Relaxed structures: Mg

In pure Mg, a fraction x of the Mg atoms was replaced by Ca. Every composition used one cell of 8 atoms, and the atoms and the lattice relaxed.

Mg (P63/mmc), relaxed in SCAN+rVV10 (VASP):
{"group": "P6_3/mmc", "cell": {"a": 3.161, "c": 5.182}, "sites": [["Mg", "2c", "1/3", "2/3", 0.25]]}

CaMg7 (P-6m2), relaxed in PBEsol (VASP):
{"group": "P-6m2", "cell": {"a": 6.59, "c": 5.216}, "sites": [["Ca", "1e", "2/3", "1/3", 0], ["Mg", "1b", 0, 0, 0.5], ["Mg", "3j", 0.1695, 0.3389, 0], ["Mg", "3k", 0.0095, 0.5048, 0.5]]}

CaMg7 (P-6m2), relaxed in LDA (Quantum ESPRESSO):
{"group": "P-6m2", "cell": {"a": 6.503, "c": 5.135}, "sites": [["Ca", "1e", "2/3", "1/3", 0], ["Mg", "1b", 0, 0, 0.5], ["Mg", "3j", 0.1696, 0.3392, 0], ["Mg", "3k", 0.0088, 0.5044, 0.5]]}

CaMg (Cmmm), relaxed in PBEsol (VASP):
{"group": "Cmmm", "cell": {"a": 5.559, "b": 5.562, "c": 3.916}, "sites": [["Ca", "2b", 0, 0.5, 0], ["Mg", "2d", 0, 0, 0.5]]}

CaMg (Cmmm), relaxed in LDA (Quantum ESPRESSO):
{"group": "Cmmm", "cell": {"a": 5.459, "b": 5.464, "c": 3.852}, "sites": [["Ca", "2b", 0, 0.5, 0], ["Mg", "2d", 0, 0, 0.5]]}

Ca3Mg (P63/mmc), relaxed in PBEsol (VASP):
{"group": "P6_3/mmc", "cell": {"a": 7.358, "c": 5.979}, "sites": [["Ca", "6h", 0.1702, 0.3404, 0.75], ["Mg", "2c", "1/3", "2/3", 0.25]]}

Ca3Mg (P63/mmc), relaxed in LDA (Quantum ESPRESSO):
{"group": "P6_3/mmc", "cell": {"a": 7.211, "c": 5.86}, "sites": [["Ca", "6h", 0.17, 0.3401, 0.75], ["Mg", "2c", "1/3", "2/3", 0.25]]}

Ca (P63/mmc), relaxed in LDA (Quantum ESPRESSO):
{"group": "P6_3/mmc", "cell": {"a": 3.765, "c": 6.224}, "sites": [["Ca", "2c", "1/3", "2/3", 0.25]]}

Ca (P63/mmc), relaxed in SCAN+rVV10 (VASP):
{"group": "P6_3/mmc", "cell": {"a": 3.922, "c": 6.475}, "sites": [["Ca", "2c", "1/3", "2/3", 0.25]]}
